Computed properties of Pd8Si2P (C2/m)

The starting structure is a calculated one from the Alexandria database (agm003527311).

We optimised the atoms and lattice with plane-wave r2SCAN in our DFT code, keeping the symmetry. We then ran the hybrid HSE06 (our DFT code) on the result. For comparison we relaxed it with PBEsol (our DFT code) and the machine-learned potential PET-OMat-S.

Computing times, on virtual CPUs of a shared AMD EPYC server
Method | k-points | One run
r2SCAN (our DFT code) | 8×6×8 | 2.1 min on 2 CPUs
r2SCAN (VASP) | 8×6×8 | not given
PBEsol (our DFT code) | 8×6×8 | 87 s on 1 CPU
r2SCAN (our DFT code, second run) | 8×6×8 | 78 s on 2 CPUs
HSE06 (our DFT code) | 8×6×8 | 4.1 min on 12 CPUs
HSEsol (our DFT code) | 8×6×8 | 3.6 min on 12 CPUs
PET-OMat-S | n/a | under 1 s on 1 CPU
One run is the wall time to compute the 11-atom cell from scratch, at fixed geometry with those k-points, plus any analysis of its bands, orbitals and charges, which differs between methods.

The formation energy's elemental references include orthorhombic P. HSE06 tends to make a metal's bands too wide and its moments too large, so a GGA is often nearer to measurement. The density of states is a broadened average over interpolated bands, and can be 20% or more from the value at the Fermi level itself.

data_Pd8Si2P
_symmetry_space_group_name_H-M 'C2/m'
_symmetry_Int_Tables_number 12
_cell_length_a 14.677
_cell_length_b 4.021
_cell_length_c 5.597
_cell_angle_alpha 90
_cell_angle_beta 107.14
_cell_angle_gamma 90
loop_
_atom_site_label
_atom_site_fract_x
_atom_site_fract_y
_atom_site_fract_z
Si1 0.3193 0 0.2964
P1 0 0 0
Pd1 0.0919 0 0.4412
Pd2 0.8355 0 0.031
Pd3 0.2913 0 0.6834
Pd4 0.4691 0 0.2127

Property | r2SCAN | HSE06 | PBEsol | PET-OMat-S
Formation energy (eV/atom) | −0.583 | n/a | −0.625 | −0.575
Volume per atom (Å³) | 14.35 | n/a | 14.04 | 14.67
Bulk modulus (GPa) | n/a | n/a | 195 | 161
Density of states within 0.4 eV of E_F (states/eV per atom) | 0.31 | 0.25 | 0.32 | n/a
Shear modulus (GPa) | n/a | n/a | 41 | 35
Debye temperature from elasticity (K) | n/a | n/a | 282 | 260
Highest phonon at Γ (cm⁻¹) | n/a | n/a | 385 | 367

It has no band gap in r2SCAN. It has none in HSE06 or HSEsol either.

At 0 K, PBEsol finds no imaginary vibration at the zone centre.